Relaxed structures: Pd4GeSi

Hydrostatic pressure was applied to Pd4GeSi. The atoms and the lattice relaxed at each pressure.

Pd4GeSi (Pmmn), unstable to distortion according to a learned potential, relaxed in r2SCAN (VASP):
{"group": "Pmmn", "origin": 2, "cell": {"a": 4.341, "b": 5.62, "c": 7.165}, "sites": [["Ge", "2b", 0.25, 0.75, 0.4288], ["Pd", "2a", 0.25, 0.25, 0.4004], ["Pd", "2b", 0.25, 0.75, 0.0872], ["Pd", "4e", 0.25, 0.0017, 0.7556], ["Si", "2a", 0.25, 0.25, 0.0666]]}

Pd4GeSi (Pmmn), at 2 GPa, relaxed in r2SCAN (VASP):
{"group": "Pmmn", "origin": 2, "cell": {"a": 4.317, "b": 5.58, "c": 7.169}, "sites": [["Ge", "2b", 0.25, 0.75, 0.4271], ["Pd", "2a", 0.25, 0.25, 0.4019], ["Pd", "2b", 0.25, 0.75, 0.0862], ["Pd", "4e", 0.25, 0.0015, 0.7555], ["Si", "2a", 0.25, 0.25, 0.0686]]}

Pd4GeSi (Pmmn), at 2 GPa, relaxed in PBE (VASP):
{"group": "Pmmn", "origin": 2, "cell": {"a": 4.352, "b": 5.62, "c": 7.215}, "sites": [["Ge", "2b", 0.25, 0.75, 0.4274], ["Pd", "2a", 0.25, 0.25, 0.4004], ["Pd", "2b", 0.25, 0.75, 0.0856], ["Pd", "4e", 0.25, 0.0019, 0.7554], ["Si", "2a", 0.25, 0.25, 0.0676]]}

Pd4GeSi (Pmmn), at 4 GPa, relaxed in r2SCAN (VASP):
{"group": "Pmmn", "origin": 2, "cell": {"a": 4.295, "b": 5.548, "c": 7.17}, "sites": [["Ge", "2b", 0.25, 0.75, 0.4256], ["Pd", "2a", 0.25, 0.25, 0.4032], ["Pd", "2b", 0.25, 0.75, 0.0853], ["Pd", "4e", 0.25, 0.0014, 0.7554], ["Si", "2a", 0.25, 0.25, 0.0703]]}

Pd4GeSi (Pmmn), at 4 GPa, relaxed in PBE (VASP):
{"group": "Pmmn", "origin": 2, "cell": {"a": 4.33, "b": 5.582, "c": 7.213}, "sites": [["Ge", "2b", 0.25, 0.75, 0.4261], ["Pd", "2a", 0.25, 0.25, 0.4017], ["Pd", "2b", 0.25, 0.75, 0.0849], ["Pd", "4e", 0.25, 0.0017, 0.7552], ["Si", "2a", 0.25, 0.25, 0.0692]]}

Pd4GeSi (Pmmn), at 6 GPa, relaxed in r2SCAN (VASP):
{"group": "Pmmn", "origin": 2, "cell": {"a": 4.276, "b": 5.519, "c": 7.165}, "sites": [["Ge", "2b", 0.25, 0.75, 0.4245], ["Pd", "2a", 0.25, 0.25, 0.4042], ["Pd", "2b", 0.25, 0.75, 0.0847], ["Pd", "4e", 0.25, 0.0013, 0.7552], ["Si", "2a", 0.25, 0.25, 0.0715]]}

Pd4GeSi (Pmmn), at 6 GPa, relaxed in PBE (VASP):
{"group": "Pmmn", "origin": 2, "cell": {"a": 4.31, "b": 5.549, "c": 7.209}, "sites": [["Ge", "2b", 0.25, 0.75, 0.425], ["Pd", "2a", 0.25, 0.25, 0.4028], ["Pd", "2b", 0.25, 0.75, 0.0842], ["Pd", "4e", 0.25, 0.0016, 0.7551], ["Si", "2a", 0.25, 0.25, 0.0706]]}
